Computed properties of SnZn4S5 (Imm2)

SnZn4S5 was built from SnZn4Se5 (Imm2; itself made from PbCd4Te5 by substitution) by replacing Se by S.

HSE06: hybrid DFT (our DFT code), gave the structure
r2SCAN: meta-GGA DFT (our DFT code), relaxed for itself
DD-RSH-CAM+SOC: dielectric-dependent hybrid DFT (our DFT code), at the HSE06 geometry

Computing times, on virtual CPUs of a shared Intel Xeon server
Method | k-points | One run
HSE06 (our DFT code) | 3×3×3 | 3.8 min on 1 CPU
r2SCAN (our DFT code) | 6×6×6 | 3.1 min on 2 CPUs
TASK (VASP) | 6×6×6 | not given
DD-RSH-CAM+SOC (our DFT code) | 4×4×4 | 10 min on 8 CPUs
One run is the wall time to compute the 10-atom cell from scratch, at fixed geometry with those k-points, plus any analysis of its bands, orbitals and charges, which differs between methods. One run of DD-RSH-CAM+SOC (our DFT code) leaves out the run for its permittivity. Semilocal runs correct the energies, forces and stresses of HSE06 (our DFT code) for a coarse k-mesh, and a single run's time leaves them out.

The formation energy's elemental references include the S8 molecule. DD-RSH-CAM is a range-separated dielectric-dependent hybrid on PBE, with full exact exchange at short range and a share 1/ε∞ at long range. Its range is here the published mean, and isn't fitted. By the cell's electronic permittivity in r2SCAN, 1/ε∞ is 15.7%. The HSE06 k-mesh is coarse, which can put its gap about 0.1 eV off.

The crystal is orthorhombic (Imm2). Its primitive cell in extended XYZ format, in Å:
10
Lattice="0 -3.8672 0 0 0 5.5089 -10.3903 1.9336 2.7545" pbc="T T T"
Zn -8.082 0 5.522
Zn -6.054 -1.934 2.703
Zn -4.336 0 5.458
Zn -2.309 -1.934 2.768
S -7.908 -1.934 6.799
S -6.232 0 4.051
S -4.159 -1.934 1.296
S -2.482 0 4.044
S 0 -1.934 1.835
Sn 0 0 5.463

Zn has 4 S at 2.32 to 2.49 Å; Sn has 4 S at 2.70 to 2.86 Å.

Property | Method and value
Band gap (eV) | HSE06 gives 1.51, r2SCAN gives 1.04, DD-RSH-CAM+SOC gives 1.73
Formation energy (eV/atom) | HSE06 gives −0.757, r2SCAN gives −0.785
Volume per atom (Å³) | HSE06 gives 22.14, r2SCAN gives 21.73
Harmonic-mean electron mass (m_e) | r2SCAN gives 0.699
Harmonic-mean hole mass (m_e) | r2SCAN gives 1.77
Highest TO phonon at Γ (cm⁻¹) | HSE06 gives 328, r2SCAN gives 331

In HSE06 the gap is indirect.

At 0 K, HSE06 finds no imaginary vibration at the zone centre, though PBEsol in our DFT code finds it unstable against strain.